Relaxed structures: WMoRh2Co4

In WMoRh2Co4, one Mo atom in 4 was replaced by Fe or Re. All runs used one cell of 32 atoms, in which the atoms and the lattice relaxed.

WMoRh2Co4 (Amm2), spin-polarized, relaxed in PBEsol:
{"group": "Amm2", "cell": {"a": 4.133, "b": 5.209, "c": 9.024}, "sites": [["Co", "2a", 0, 0, 0.8322], ["Co", "2b", 0.5, 0, 0.163], ["Co", "4d", 0, 0.2462, 0.0865], ["Mo", "2b", 0.5, 0, 0.667], ["Rh", "4e", 0.5, 0.2438, 0.9197], ["W", "2a", 0, 0, 0.3254]]}

Fe substituting for Mo in WMoRh2Co4 (Amm2), 1 in 4, spin-polarized, relaxed in PBEsol:
{"group": "Cmm2", "cell": {"a": 8.269, "b": 10.402, "c": 8.988}, "sites": [["Co", "2a", 0, 0, 0.1633], ["Co", "2b", 0, 0.5, 0.1621], ["Co", "4c", 0.25, 0.25, 0.333], ["Co", "4d", 0.2496, 0, 0.8323], ["Co", "4e", 0, 0.2498, 0.6627], ["Co", "8f", 0.2495, 0.1226, 0.0864], ["Co", "8f", 0.2496, 0.3735, 0.5864], ["Fe", "2b", 0, 0.5, 0.6671], ["Mo", "2a", 0, 0, 0.6671], ["Mo", "4e", 0, 0.2523, 0.167], ["Rh", "4e", 0, 0.1218, 0.9196], ["Rh", "4e", 0, 0.1282, 0.4201], ["Rh", "4e", 0, 0.3727, 0.4209], ["Rh", "4e", 0, 0.3785, 0.9176], ["W", "4c", 0.25, 0.25, 0.8255], ["W", "4d", 0.2498, 0.5, 0.3261]]}

Fe substituting for Mo in WMoRh2Co4 (Amm2), 1 in 4, spin-polarized, relaxed in r2SCAN (doubtful):
{"group": "Cmm2", "cell": {"a": 8.394, "b": 10.48, "c": 9.032}, "sites": [["Co", "2a", 0, 0, 0.1639], ["Co", "2b", 0, 0.5, 0.1626], ["Co", "4c", 0.25, 0.25, 0.3331], ["Co", "4d", 0.2497, 0.5, 0.8335], ["Co", "4e", 0, 0.2496, 0.6632], ["Co", "8f", 0.2491, 0.3729, 0.5865], ["Co", "8f", 0.2493, 0.1226, 0.0871], ["Fe", "2b", 0, 0.5, 0.6664], ["Mo", "2a", 0, 0, 0.6667], ["Mo", "4e", 0, 0.2525, 0.1663], ["Rh", "4e", 0, 0.1222, 0.9183], ["Rh", "4e", 0, 0.1273, 0.4184], ["Rh", "4e", 0, 0.3732, 0.4183], ["Rh", "4e", 0, 0.3776, 0.9173], ["W", "4c", 0.25, 0.25, 0.8275], ["W", "4d", 0.2495, 0.5, 0.3272]]}

Re substituting for Mo in WMoRh2Co4 (Amm2), 1 in 4, spin-polarized, relaxed in PBEsol:
{"group": "Cmm2", "cell": {"a": 8.262, "b": 10.411, "c": 9.023}, "sites": [["Co", "2a", 0, 0, 0.1628], ["Co", "2b", 0, 0.5, 0.1628], ["Co", "4c", 0.25, 0.25, 0.3322], ["Co", "4d", 0.2487, 0.5, 0.8304], ["Co", "4e", 0, 0.2512, 0.6631], ["Co", "8f", 0.2487, 0.3745, 0.5875], ["Co", "8f", 0.2497, 0.3768, 0.0862], ["Mo", "2a", 0, 0, 0.6672], ["Mo", "4e", 0, 0.2497, 0.1672], ["Re", "2b", 0, 0.5, 0.667], ["Rh", "4e", 0, 0.1218, 0.9195], ["Rh", "4e", 0, 0.1281, 0.4204], ["Rh", "4e", 0, 0.3722, 0.42], ["Rh", "4e", 0, 0.3782, 0.9193], ["W", "4c", 0.25, 0.25, 0.8261], ["W", "4d", 0.2495, 0, 0.3246]]}

Re substituting for Mo in WMoRh2Co4 (Amm2), 1 in 4, spin-polarized, relaxed in r2SCAN (doubtful):
{"group": "Cmm2", "cell": {"a": 8.417, "b": 10.469, "c": 9.054}, "sites": [["Co", "2a", 0, 0, 0.1638], ["Co", "2b", 0, 0.5, 0.1637], ["Co", "4c", 0.25, 0.25, 0.3333], ["Co", "4d", 0.2484, 0.5, 0.8303], ["Co", "4e", 0, 0.2511, 0.6638], ["Co", "8f", 0.2483, 0.3738, 0.5879], ["Co", "8f", 0.25, 0.3773, 0.0865], ["Mo", "2a", 0, 0, 0.6668], ["Mo", "4e", 0, 0.2497, 0.167], ["Re", "2b", 0, 0.5, 0.667], ["Rh", "4e", 0, 0.1227, 0.9179], ["Rh", "4e", 0, 0.1272, 0.4188], ["Rh", "4e", 0, 0.3732, 0.4182], ["Rh", "4e", 0, 0.3772, 0.918], ["W", "4c", 0.25, 0.25, 0.8272], ["W", "4d", 0.2494, 0, 0.3259]]}
